Crystal record: Tm2Ni17B3 (R-3m)

The starting structure is that of Gd2Mn17C3 (R-3m), with Gd replaced by Tm, Mn replaced by Ni, and C replaced by B.

VASP relaxed the atoms and the lattice in PBE, with PBE PAW potentials (B, Ni_pv, Tm_3), a 520 eV cutoff, Gaussian smearing of 0.1 eV and 4×4×4 k-points along the computed cell's own vectors. The spins are collinear and spin–orbit coupling is left out, so no moment has an orbital part. An atom's moment is the part within a sphere round it, so the atoms' moments needn't add up to the cell's.

Computing times, on virtual CPUs of a shared Intel Xeon server
Method | k-points | Work | Runs | Total CPU time
PBE (VASP) | 4×4×4 | 1 cell of 22 atoms, relaxed | 2 | 96 min
A total includes any relaxation, mostly from another method's geometry, and further runs for band edges, spin states, other properties or references, whose cells and meshes can differ.

The 4f electrons of Tm are frozen in the core, as in Tm³⁺, so no computed moment includes theirs. By Hund's rules the free ion has 7 μB, from spin and orbit together, and a crystal's field can lower that. The PBE formation energy is against the pure elements, each relaxed by the same method, and has no fitted corrections. In a test on known compounds, such values lay typically 0.05 eV per atom from measured enthalpies, and over 0.18 in one case of ten. It doesn't show whether the crystal is stable against other compounds.

Net spin moment of the 22-atom cell, without the 4f electrons of Tm: PBE gives 0.21 μB
Formation energy: PBE gives −0.186 eV/atom
Volume: PBE gives 11.75 Å³ per atom

In PBE the state given has no atom with a moment of 0.1 μB or more, and no gap or one of under 0.1 eV. Its spins started with sizes of 1.5 μB on Ni. The crystal was relaxed from a start with parallel spins. No antiparallel start was tried, and one might keep its moments. The relaxation kept the symmetry of the atoms and their starting spins. Any distortions of under 0.02 Å were then averaged out.

The crystal is trigonal, R-3m (No. 166, hexagonal axes), with a = 8.557 Å, c = 12.228 Å. These and the sites are of the conventional cell, and the computed one has 22 atoms.

Element | Site | Position | Spin moment in PBE, without the 4f electrons of Tm (μB)
B | 9e | 0, 1/2, 0 | 0.00
Ni | 9d | 0, 1/2, 1/2 | 0.03
Ni | 18f | 0, 0.2811, 0 | 0.00
Ni | 18h | 0.5024, 0.0047, 0.1542 | 0.01
Ni | 6c | 0, 0, 0.0992 | 0.03
Tm | 6c | 0, 0, 0.3351 | 0.00